Relaxed structures: Al2NP

A uniaxial stress strained Al2NP along [1-100]. Positive strain is tensile. Indices refer to the conventional cell of the ordered crystal (P3m1). The atoms and the rest of the lattice relaxed, so that the only stress is the imposed one.

Al2NP (P3m1), -2.4% uniaxial strain along [1-100], relaxed in PBE (VASP):
{"group": "Cm", "cell": {"a": 5.895, "b": 3.515, "c": 5.822, "beta": 90.23}, "sites": [["Al", "2a", 0.0011, 0, 0.0476], ["Al", "2a", 0.1688, 0.5, 0.4597], ["N", "2a", 0.0024, 0, 0.3752], ["P", "2a", 0.1611, 0.5, 0.8675]]}

Al2NP (P3m1), -1.2% uniaxial strain along [1-100], relaxed in PBE (VASP):
{"group": "Cm", "cell": {"a": 5.968, "b": 3.501, "c": 5.802, "beta": 90.11}, "sites": [["Al", "2a", 0.0005, 0, 0.0463], ["Al", "2a", 0.1677, 0.5, 0.4599], ["N", "2a", 0.001, 0, 0.3753], ["P", "2a", 0.1642, 0.5, 0.8684]]}

Al2NP (P3m1), +1.2% uniaxial strain along [1-100], relaxed in PBE (VASP):
{"group": "Cm", "cell": {"a": 6.113, "b": 3.474, "c": 5.779, "beta": 90.09}, "sites": [["Al", "2a", 0.0003, 0, 0.0455], ["Al", "2a", 0.3347, 0, 0.4592], ["N", "2a", 0.0007, 0, 0.3756], ["P", "2a", 0.3309, 0, 0.8697]]}

Al2NP (P3m1), +2.4% uniaxial strain along [1-100], relaxed in PBE (VASP):
{"group": "Cm", "cell": {"a": 6.185, "b": 3.464, "c": 5.767, "beta": 90.16}, "sites": [["Al", "2a", 0.0005, 0, 0.045], ["Al", "2a", 0.3363, 0, 0.4589], ["N", "2a", 0.0011, 0, 0.3757], ["P", "2a", 0.3287, 0, 0.8704]]}

Al2NP (P3m1), +2.4% uniaxial strain along [1-100], other dimensions held, relaxed in PBE (VASP):
{"group": "Cm", "cell": {"a": 6.185, "b": 3.487, "c": 5.791, "beta": 90.0}, "sites": [["Al", "2a", 0.0004, 0, 0.0449], ["Al", "2a", 0.3355, 0, 0.4592], ["N", "2a", 0.0006, 0, 0.3751], ["P", "2a", 0.3301, 0, 0.8708]]}
